Relaxed structures: TiOsRuSi

In TiOsRuSi, one Si atom in 8 was replaced by B or Ga. All runs used one cell of 32 atoms, in which the atoms and the lattice relaxed.

TiOsRuSi (F-43m), relaxed in BEEF-vdW (VASP):
{"group": "F-43m", "cell": {"a": 6.023}, "sites": [["Os", "4c", 0.25, 0.25, 0.25], ["Ru", "4d", 0.25, 0.25, 0.75], ["Si", "4b", 0, 0, 0.5], ["Ti", "4a", 0, 0, 0]]}

B substituting for Si in TiOsRuSi (F-43m), 1 in 8, relaxed in r2SCAN (VASP):
{"group": "F-43m", "cell": {"a": 11.941}, "sites": [["B", "4d", 0.25, 0.25, 0.75], ["Os", "16e", 0.125, 0.125, 0.375], ["Os", "16e", 0.1259, 0.1259, 0.8741], ["Ru", "16e", 0.125, 0.125, 0.125], ["Ru", "16e", 0.126, 0.126, 0.626], ["Si", "4c", 0.25, 0.25, 0.25], ["Si", "24f", 0, 0, 0.25], ["Ti", "4a", 0, 0, 0], ["Ti", "4b", 0, 0, 0.5], ["Ti", "24g", 0.002, 0.25, 0.75]]}

B substituting for Si in TiOsRuSi (F-43m), 1 in 8, relaxed in PBEsol (VASP):
{"group": "F-43m", "cell": {"a": 11.888}, "sites": [["B", "4d", 0.25, 0.25, 0.75], ["Os", "16e", 0.125, 0.125, 0.375], ["Os", "16e", 0.1261, 0.1261, 0.8739], ["Ru", "16e", 0.125, 0.125, 0.125], ["Ru", "16e", 0.1262, 0.1262, 0.6262], ["Si", "4c", 0.25, 0.25, 0.25], ["Si", "24f", 0, 0, 0.25], ["Ti", "4a", 0, 0, 0], ["Ti", "4b", 0, 0, 0.5], ["Ti", "24g", 0.002, 0.25, 0.75]]}

B substituting for Si in TiOsRuSi (F-43m), 1 in 8, relaxed in BEEF-vdW (VASP):
{"group": "F-43m", "cell": {"a": 12.007}, "sites": [["B", "4d", 0.25, 0.25, 0.75], ["Os", "16e", 0.125, 0.125, 0.375], ["Os", "16e", 0.126, 0.126, 0.874], ["Ru", "16e", 0.125, 0.125, 0.125], ["Ru", "16e", 0.1262, 0.1262, 0.6262], ["Si", "4c", 0.25, 0.25, 0.25], ["Si", "24f", 0, 0, 0.25], ["Ti", "4a", 0, 0, 0], ["Ti", "4b", 0, 0, 0.5], ["Ti", "24g", 0.002, 0.25, 0.75]]}

Ga substituting for Si in TiOsRuSi (F-43m), 1 in 8, relaxed in r2SCAN (VASP):
{"group": "F-43m", "cell": {"a": 12.003}, "sites": [["Ga", "4d", 0.25, 0.25, 0.75], ["Os", "16e", 0.1232, 0.1232, 0.8768], ["Os", "16e", 0.1254, 0.1254, 0.3746], ["Ru", "16e", 0.1235, 0.1235, 0.6235], ["Ru", "16e", 0.1256, 0.1256, 0.1256], ["Si", "4c", 0.25, 0.25, 0.25], ["Si", "24f", 0, 0, 0.2499], ["Ti", "4a", 0, 0, 0], ["Ti", "4b", 0, 0, 0.5], ["Ti", "24g", 0.0006, 0.25, 0.75]]}

Ga substituting for Si in TiOsRuSi (F-43m), 1 in 8, relaxed in PBEsol (VASP):
{"group": "F-43m", "cell": {"a": 11.951}, "sites": [["Ga", "4d", 0.25, 0.25, 0.75], ["Os", "16e", 0.1233, 0.1233, 0.8767], ["Os", "16e", 0.1254, 0.1254, 0.3746], ["Ru", "16e", 0.1235, 0.1235, 0.6235], ["Ru", "16e", 0.1256, 0.1256, 0.1256], ["Si", "4c", 0.25, 0.25, 0.25], ["Si", "24f", 0, 0, 0.2499], ["Ti", "4a", 0, 0, 0], ["Ti", "4b", 0, 0, 0.5], ["Ti", "24g", 0.0007, 0.25, 0.75]]}

Ga substituting for Si in TiOsRuSi (F-43m), 1 in 8, relaxed in BEEF-vdW (VASP):
{"group": "F-43m", "cell": {"a": 12.073}, "sites": [["Ga", "4d", 0.25, 0.25, 0.75], ["Os", "16e", 0.1231, 0.1231, 0.8769], ["Os", "16e", 0.1255, 0.1255, 0.3745], ["Ru", "16e", 0.1234, 0.1234, 0.6234], ["Ru", "16e", 0.1257, 0.1257, 0.1257], ["Si", "4c", 0.25, 0.25, 0.25], ["Si", "24f", 0, 0, 0.2499], ["Ti", "4a", 0, 0, 0], ["Ti", "4b", 0, 0, 0.5], ["Ti", "24g", 0.0006, 0.25, 0.75]]}
